Relaxed structures: In6Ga2PtO8

In In6Ga2PtO8, a fraction x of the Ga atoms was replaced by Al. Every composition used one cell of 17 atoms with 2 of these sites, and the atoms and the lattice relaxed.

In6Ga2PtO8 (Fm-3m), relaxed in HSE06 (our DFT code):
{"group": "Fm-3m", "cell": {"a": 10.02}, "sites": [["Ga", "8c", 0.25, 0.25, 0.25], ["In", "24e", 0, 0, 0.2536], ["O", "32f", 0.1412, 0.1412, 0.3588], ["Pt", "4a", 0, 0, 0]]}

In6Ga2PtO8 (Fm-3m), relaxed in PBEsol (our DFT code):
{"group": "Fm-3m", "cell": {"a": 10.023}, "sites": [["Ga", "8c", 0.25, 0.25, 0.25], ["In", "24e", 0, 0, 0.2535], ["O", "32f", 0.141, 0.141, 0.359], ["Pt", "4a", 0, 0, 0]]}

In6Ga2PtO8 (Fm-3m), relaxed in LDA (Quantum ESPRESSO):
{"group": "Fm-3m", "cell": {"a": 9.914}, "sites": [["Ga", "8c", 0.25, 0.25, 0.25], ["In", "24e", 0, 0, 0.2537], ["O", "32f", 0.1407, 0.1407, 0.3593], ["Pt", "4a", 0, 0, 0]]}

In6Ga2PtO8 (Fm-3m), relaxed in HISS+SOC (our DFT code):
{"group": "Fm-3m", "cell": {"a": 9.953}, "sites": [["Ga", "8c", 0.25, 0.25, 0.25], ["In", "24e", 0, 0, 0.2539], ["O", "32f", 0.1412, 0.1412, 0.3588], ["Pt", "4a", 0, 0, 0]]}

In6AlGaPtO8 (F-43m), relaxed in PBEsol (our DFT code):
{"group": "F-43m", "cell": {"a": 9.985}, "sites": [["Al", "4d", 0.25, 0.25, 0.75], ["Ga", "4c", 0.25, 0.25, 0.25], ["In", "24f", 0, 0, 0.2536], ["O", "16e", 0.1406, 0.1406, 0.3594], ["O", "16e", 0.1447, 0.1447, 0.6447], ["Pt", "4a", 0, 0, 0]]}

In6AlGaPtO8 (F-43m), relaxed in LDA (Quantum ESPRESSO):
{"group": "F-43m", "cell": {"a": 9.878}, "sites": [["Al", "4d", 0.25, 0.25, 0.75], ["Ga", "4c", 0.25, 0.25, 0.25], ["In", "24f", 0, 0, 0.2538], ["O", "16e", 0.1402, 0.1402, 0.3598], ["O", "16e", 0.1443, 0.1443, 0.6443], ["Pt", "4a", 0, 0, 0]]}

In6AlGaPtO8 (F-43m), relaxed in HISS+SOC (our DFT code):
{"group": "F-43m", "cell": {"a": 9.916}, "sites": [["Al", "4d", 0.25, 0.25, 0.75], ["Ga", "4c", 0.25, 0.25, 0.25], ["In", "24f", 0, 0, 0.2538], ["O", "16e", 0.1407, 0.1407, 0.3593], ["O", "16e", 0.1446, 0.1446, 0.6446], ["Pt", "4a", 0, 0, 0]]}

In6Al2PtO8 (Fm-3m), relaxed in PBEsol (our DFT code):
{"group": "Fm-3m", "cell": {"a": 9.946}, "sites": [["Al", "8c", 0.25, 0.25, 0.25], ["In", "24e", 0, 0, 0.2537], ["O", "32f", 0.1442, 0.1442, 0.3558], ["Pt", "4a", 0, 0, 0]]}

In6Al2PtO8 (Fm-3m), relaxed in r2SCAN (our DFT code):
{"group": "Fm-3m", "cell": {"a": 9.951}, "sites": [["Al", "8c", 0.25, 0.25, 0.25], ["In", "24e", 0, 0, 0.2538], ["O", "32f", 0.1446, 0.1446, 0.3554], ["Pt", "4a", 0, 0, 0]]}

In6Al2PtO8 (Fm-3m), relaxed in LDA (Quantum ESPRESSO):
{"group": "Fm-3m", "cell": {"a": 9.842}, "sites": [["Al", "8c", 0.25, 0.25, 0.25], ["In", "24e", 0, 0, 0.2539], ["O", "32f", 0.1438, 0.1438, 0.3562], ["Pt", "4a", 0, 0, 0]]}

In6Al2PtO8 (Fm-3m), relaxed in HISS+SOC (our DFT code):
{"group": "Fm-3m", "cell": {"a": 9.878}, "sites": [["Al", "8c", 0.25, 0.25, 0.25], ["In", "24e", 0, 0, 0.2538], ["O", "32f", 0.1441, 0.1441, 0.3559], ["Pt", "4a", 0, 0, 0]]}
